Relaxed structures: VCo3

Superlattices of VCo3 and VRh3 were built with (111) interfaces. Each has n planes of Co and then n of Rh, and n was varied. Each stands free: its atoms and lattice relaxed, so the two kinds of layer share one in-plane lattice. The two pure crystals are given unstrained, in the same structure.

VCo3 (Pm-3m), relaxed in vdW-DF3-opt2 (Quantum ESPRESSO):
{"group": "Pm-3m", "cell": {"a": 3.477}, "sites": [["Co", "3c", 0, 0.5, 0.5], ["V", "1a", 0, 0, 0]]}

V2Co3Rh3 (R-3m), 1 + 1 superlattice, relaxed in PBEsol (VASP):
{"group": "R-3m", "cell": {"a": 5.158, "c": 12.463}, "sites": [["Co", "9d", 0, 0.5, 0.5], ["Rh", "9e", 0, 0.5, 0], ["V", "3a", 0, 0, 0], ["V", "3b", 0, 0, 0.5]]}

V2Co3Rh3 (R-3m), 1 + 1 superlattice, relaxed in vdW-DF3-opt2 (Quantum ESPRESSO):
{"group": "R-3m", "cell": {"a": 5.186, "c": 12.529}, "sites": [["Co", "9d", 0, 0.5, 0.5], ["Rh", "9e", 0, 0.5, 0], ["V", "3a", 0, 0, 0], ["V", "3b", 0, 0, 0.5]]}

VRh3 (Pm-3m), relaxed in vdW-DF3-opt2 (Quantum ESPRESSO):
{"group": "Pm-3m", "cell": {"a": 3.779}, "sites": [["Rh", "3c", 0, 0.5, 0.5], ["V", "1a", 0, 0, 0]]}
